Relaxed structures: HfZr4

The amount of Y in HfZr4 was varied, by putting it in place of one Hf atom in cells of 30 and 20 atoms. In each cell the atoms and the lattice relaxed.

HfZr4 (P-6m2), relaxed in r2SCAN+D3(BJ)-ATM:
{"group": "P-6m2", "cell": {"a": 3.224, "c": 25.543}, "sites": [["Hf", "2g", 0, 0, 0.1997], ["Zr", "1a", 0, 0, 0], ["Zr", "1d", "1/3", "2/3", 0.5], ["Zr", "2g", 0, 0, 0.3997], ["Zr", "2h", "1/3", "2/3", 0.1008], ["Zr", "2h", "1/3", "2/3", 0.2986]]}

Y substituting for Hf in HfZr4 (P-6m2), 16.7% Y, relaxed in r2SCAN:
{"group": "P31m", "cell": {"a": 5.632, "c": 25.693}, "sites": [["Hf", "1a", 0, 0, 0.2011], ["Hf", "2b", "1/3", "2/3", 0.1997], ["Hf", "2b", "1/3", "2/3", 0.8003], ["Y", "1a", 0, 0, 0.8005], ["Zr", "1a", 0, 0, 0.398], ["Zr", "1a", 0, 0, 0.6029], ["Zr", "1a", 0, 0, 0.9974], ["Zr", "2b", "1/3", "2/3", 0.0033], ["Zr", "2b", "1/3", "2/3", 0.3996], ["Zr", "2b", "1/3", "2/3", 0.5973], ["Zr", "3c", 0, 0.3258, 0.1017], ["Zr", "3c", 0, 0.3261, 0.4991], ["Zr", "3c", 0, 0.3383, 0.2985], ["Zr", "3c", 0, 0.3529, 0.6987], ["Zr", "3c", 0, 0.354, 0.902]]}

Y substituting for Hf in HfZr4 (P-6m2), 16.7% Y, relaxed in PBEsol:
{"group": "P31m", "cell": {"a": 5.537, "c": 25.443}, "sites": [["Hf", "1a", 0, 0, 0.2008], ["Hf", "2b", "1/3", "2/3", 0.1999], ["Hf", "2b", "1/3", "2/3", 0.8003], ["Y", "1a", 0, 0, 0.8003], ["Zr", "1a", 0, 0, 0.3985], ["Zr", "1a", 0, 0, 0.602], ["Zr", "1a", 0, 0, 0.9984], ["Zr", "2b", "1/3", "2/3", 0.0027], ["Zr", "2b", "1/3", "2/3", 0.3993], ["Zr", "2b", "1/3", "2/3", 0.5978], ["Zr", "3c", 0, 0.3274, 0.1016], ["Zr", "3c", 0, 0.3278, 0.4992], ["Zr", "3c", 0, 0.3363, 0.2987], ["Zr", "3c", 0, 0.3498, 0.6989], ["Zr", "3c", 0, 0.3501, 0.9016]]}

Y substituting for Hf in HfZr4 (P-6m2), 16.7% Y, relaxed in r2SCAN+D3(BJ)-ATM:
{"group": "P31m", "cell": {"a": 5.608, "c": 25.596}, "sites": [["Hf", "1a", 0, 0, 0.2011], ["Hf", "2b", "1/3", "2/3", 0.1998], ["Hf", "2b", "1/3", "2/3", 0.8003], ["Y", "1a", 0, 0, 0.8004], ["Zr", "1a", 0, 0, 0.3981], ["Zr", "1a", 0, 0, 0.6029], ["Zr", "1a", 0, 0, 0.9974], ["Zr", "2b", "1/3", "2/3", 0.0032], ["Zr", "2b", "1/3", "2/3", 0.3996], ["Zr", "2b", "1/3", "2/3", 0.5973], ["Zr", "3c", 0, 0.3258, 0.1017], ["Zr", "3c", 0, 0.326, 0.4991], ["Zr", "3c", 0, 0.3382, 0.2986], ["Zr", "3c", 0, 0.3525, 0.6987], ["Zr", "3c", 0, 0.3534, 0.9019]]}

Y substituting for Hf in HfZr4 (P-6m2), 25% Y, relaxed in r2SCAN:
20
Lattice="3.2533 0 0 -1.6267 2.8175 0 0 0 51.6373" pbc="T T T"
Zr 0 1.878 2.526
Hf 0 0 5.054
Zr 0 1.878 7.582
Zr 0 0 10.164
Zr 0 1.878 12.735
Zr 0 0 15.308
Zr 0 1.878 17.847
Y 0 0 20.66
Zr 0 1.878 23.477
Zr 0 0 26.011
Zr 0 1.878 28.596
Hf 0 0 31.13
Zr 0 1.878 33.654
Zr 0 0 36.241
Zr 0 1.878 38.806
Zr 0 0 41.369
Zr 0 1.878 43.956
Hf 0 0 46.481
Zr 0 1.878 49.009
Zr 0 0 51.587

Y substituting for Hf in HfZr4 (P-6m2), 25% Y, relaxed in PBEsol:
20
Lattice="3.1984 0 0 -1.5992 2.7699 0 0 0 51.0995" pbc="T T T"
Zr 0 1.847 2.504
Hf 0 0 5.011
Zr 0 1.847 7.516
Zr 0 0 10.07
Zr 0 1.847 12.614
Zr 0 0 15.158
Zr 0 1.847 17.677
Y 0 0 20.445
Zr 0 1.847 23.215
Zr 0 0 25.732
Zr 0 1.847 28.285
Hf 0 0 30.794
Zr 0 1.847 33.297
Zr 0 0 35.853
Zr 0 1.847 38.394
Zr 0 0 40.935
Zr 0 1.847 43.492
Hf 0 0 45.996
Zr 0 1.847 48.502
Zr 0 0 51.053

Y substituting for Hf in HfZr4 (P-6m2), 25% Y, relaxed in r2SCAN+D3(BJ)-ATM:
20
Lattice="3.2402 0 0 -1.6201 2.8061 0 0 0 51.4293" pbc="T T T"
Zr 0 1.871 2.517
Hf 0 0 5.037
Zr 0 1.871 7.556
Zr 0 0 10.127
Zr 0 1.871 12.687
Zr 0 0 15.249
Zr 0 1.871 17.781
Y 0 0 20.576
Zr 0 1.871 23.375
Zr 0 0 25.903
Zr 0 1.871 28.476
Hf 0 0 31.001
Zr 0 1.871 33.517
Zr 0 0 36.093
Zr 0 1.871 38.647
Zr 0 0 41.201
Zr 0 1.871 43.777
Hf 0 0 46.294
Zr 0 1.871 48.813
Zr 0 0 51.381
